Computed properties of Cr3S2 (I4/mmm)

Cr3S2 was derived from V3Te2 (I4/mmm) by replacing Te by S, then replacing V by Cr.

How was it computed?
We optimised the atoms and lattice with plane-wave r2SCAN+D3(BJ), keeping the symmetry. For comparison we relaxed it with the hybrid HSE06+D3(BJ) and rVV10.

Computing times, on virtual CPUs of a shared Intel Xeon server
Method | k-points | One run
r2SCAN+D3(BJ) | 12×12×12 | 68 s on 1 CPU
rVV10 | 12×12×12 | 47 s on 1 CPU
HSE12s | 10×10×10 | 56 s on 6 CPUs
HSE06+D3(BJ) | 10×10×10 | 48 s on 6 CPUs
PBEsol+DMFT (w2dynamics) | 14×14×14 | not given
One run is the wall time to compute the 5-atom cell from scratch, at fixed geometry with those k-points, plus any analysis of its bands, orbitals and charges, which differs between methods. DMFT's k-points and times are for primitive cells, which can have fewer atoms, and one run covers its bands and all the iterations of its loop.

A machine-learned potential finds that this structure, once disturbed, distorts and gains at least 18 meV per atom. r2SCAN+D3(BJ): This metal's phonons change too much with the k-mesh or smearing to give. The properties listed below are for a state with no moment on Cr. The formation energy's elemental references include the S8 molecule. HSE06+D3(BJ): In tests on layered crystals, this functional made a layer's own lattice about 1% too small, and put the layers about 3% too close. HSE06+D3(BJ) tends to make a metal's bands too wide and its moments too large, so a GGA is often nearer to measurement. The density of states is a broadened average over interpolated bands, and can be 20% or more from the value at the Fermi level itself.

Where are the atoms?
The crystal is tetragonal (I4/mmm). Its primitive cell in extended XYZ format, in Å:
5
Lattice="0 -2.947 0 -2.947 0 0 1.4735 -1.4735 -7.778" pbc="T T T"
Cr 0 0 0
Cr -1.474 -1.474 -1.377
Cr 0 -2.947 -6.401
S -1.474 -1.474 -5.342
S 0 -2.947 -2.436

What does the calculation predict?
Formation energy (eV/atom): r2SCAN+D3(BJ) gives −0.164, HSE06+D3(BJ) gives 0.249, rVV10 gives −0.240
Volume per atom (Å³): r2SCAN+D3(BJ) gives 13.51, HSE06+D3(BJ) gives 12.69, rVV10 gives 14.16
Bulk modulus (GPa): HSE06+D3(BJ) gives 112, rVV10 gives 76
Density of states at E_F (states/eV per atom): r2SCAN+D3(BJ) gives 0.98, HSE06+D3(BJ) gives 0.51, rVV10 gives 1.25

It has no band gap in r2SCAN+D3(BJ), and the states at the Fermi level are mainly Cr d. It has none in HSE12s or HSE06+D3(BJ) either. Dynamical mean-field theory (PBEsol+DMFT in w2dynamics; U = 4.5 eV and J = 0.7 eV on Cr d; a static U of 3 eV on S p) describes the paramagnet at 600 K. Such results depend on U and J, and some true Mott insulators stay metals. The paramagnet is a Fermi liquid. It has a mass enhancement of 1.7 and unscreened d moments of up to 0.8 μB.

What is known of its stability?
At 0 K, r2SCAN+D3(BJ) finds no imaginary vibration at the zone centre, though rVV10 finds it unstable, with imaginary vibration at the zone centre (down to 109i cm⁻¹).